Trigonal Ti5Mn2C3 from first principles

The starting structure is that of Ti5Al2C3 (R-3m), with Al replaced by Mn.

VASP relaxed the atoms and the lattice in PBE, with PBE PAW potentials (C, Ti_pv, Mn_pv), a 520 eV cutoff, Gaussian smearing of 0.1 eV and 10×10×10 k-points along the computed cell's own vectors. The spins are collinear and spin–orbit coupling is left out, so no moment has an orbital part. An atom's moment is the part within a sphere round it, so the atoms' moments needn't add up to the cell's. In a test, such moments on V to Ni lay typically 0.2 to 0.4 μB from measured ordered moments. In a test, a search of spin orders like the one below ended with antiparallel spins for three in four known antiferromagnets, and with parallel ones for seven in eight ferromagnets.

Computing times, on virtual CPUs of a shared Intel Xeon server
Method | k-points | Work | Runs | Total CPU time
PBE (VASP) | 10×10×10 | 1 cell of 20 atoms, relaxed | 9 | 24 h
A total includes any relaxation, mostly from another method's geometry, and further runs for band edges, spin states, other properties or references, whose cells and meshes can differ.

The PBE formation energy is against the pure elements, each relaxed by the same method, and has no fitted corrections. In a test on known compounds, such values lay typically 0.05 eV per atom from measured enthalpies, and over 0.18 in one case of ten. It doesn't show whether the crystal is stable against other compounds.

Net spin moment of the 20-atom cell: PBE gives 0.00 μB
Formation energy: PBE gives −0.445 eV/atom
Volume: PBE gives 12.70 Å³ per atom

In PBE the state given has antiparallel spins that cancel, and no gap or one of under 0.1 eV. Its spins started with sizes of 4 μB on Mn. The cell was doubled to hold this order. The crystal was first relaxed from a start with parallel spins, and two other patterns of signs were then tried at that geometry. The lower lay 8 meV per atom of Mn below the first state, so it was relaxed in its turn and is the one given. The first had parallel spins, with a net moment of 10.74 μB for this cell. So small a difference leaves the true order open. The relaxation kept the symmetry of the atoms and their starting spins. Any distortions of under 0.02 Å were then averaged out.

The crystal is trigonal (R-3m). Its 20-atom cell in fractional coordinates:
a, b, c = 3.025, 3.025, 32.111 Å; α, β, γ = 87.3°, 87.3°, 60°
C 0.5699 0.5699 0.2904
C 0.9301 0.9301 0.2096
C 0 0 0
C 0.0699 0.0699 0.7904
C 0.4301 0.4301 0.7096
C 0.5 0.5 0.5
Ti 0.25 0.25 0.25
Ti 0.6087 0.6087 0.1739
Ti 0.6541 0.6541 0.0376
Ti 0.8459 0.8459 0.4624
Ti 0.8913 0.8913 0.3261
Ti 0.75 0.75 0.75
Ti 0.1087 0.1087 0.6739
Ti 0.1541 0.1541 0.5376
Ti 0.3459 0.3459 0.9624
Ti 0.3913 0.3913 0.8261
Mn 0.2018 0.2018 0.3946
Mn 0.2982 0.2982 0.1054
Mn 0.7018 0.7018 0.8946
Mn 0.7982 0.7982 0.6054

Spin moments in μB, in the same order of atoms:
PBE: 0.02 −0.02 −0.03 −0.02 0.02 0.03 0.00 0.32 0.26 −0.26 −0.32 0.00 −0.32 −0.26 0.26 0.32 3.20 −3.20 −3.20 3.20